Crystal record: Sc2InAl3Cd3O12 (Cm)

This crystal was derived from InGaZnO4 (R3m) by replacing Ga by Al, then replacing Zn by Mg, then replacing 66.7% of the In by Sc in an ordered pattern, then replacing Mg by Cd.

How was it computed?
VASP relaxed the cell in r2SCAN, with PBE PAW potentials (O, Al, Sc_sv, Cd, In_d), a 520 eV cutoff, Gaussian smearing of 0.1 eV. That geometry also served for the hybrid HSEsol (VASP). A copy was also relaxed with PBEsol (VASP).

Computing times, on virtual CPUs of a shared Intel Xeon server
Method | k-points | One run
r2SCAN (VASP) | 7×7×4 | not given
r2SCAN (GPAW) | 7×7×4 | 28 min on 8 CPUs
PBEsol (VASP) | 7×7×4 | not given
LAK (VASP) | 7×7×4 | not given
HSEsol (VASP) | 4×4×2 | not given
One run is the wall time to compute the 21-atom cell from scratch, at fixed geometry with those k-points, plus any analysis of its bands, orbitals and charges, which differs between methods.

Where are the atoms?
Monoclinic, Cm (No. 8), with a = 5.723 Å, b = 9.915 Å, c = 9.101 Å, β = 102.1°
O 2a (0.686, 0, 0.090), 4b (0.201, 0.172, 0.088), 4b (0.287, 0.333, 0.860), 2a (0.287, 0, 0.860), 2a (0.885, 0, 0.654), 4b (0.387, 0.166, 0.662), 4b (0.147, 0.332, 0.446), 2a (0.151, 0, 0.444)
Cd 2a (0.776, 0, 0.332), 4b (0.277, 0.167, 0.329)
Al 4b (0.218, 0.334, 0.651), 2a (0.215, 0, 0.650)
In 2a (0.992, 0, 0.977)
Sc 4b (0.487, 0.166, 0.961)

What is known of its stability?
At 0 K, the machine-learned potential SevenNet-0 finds no imaginary vibration at the zone centre.

What does the calculation predict?
Property | Method and value
Band gap (eV) | r2SCAN gives 2.32, HSEsol gives 3.27, PBEsol gives 1.84
Formation energy (eV/atom) | r2SCAN gives −2.620, PBEsol gives −2.415
Volume per atom (Å³) | r2SCAN gives 12.02, PBEsol gives 11.97
Harmonic-mean electron mass (m_e) | r2SCAN gives 0.413, PBEsol gives 0.363

In r2SCAN the gap is indirect; the valence edge is mainly O p; the conduction edge is mainly O p, Cd s and O s.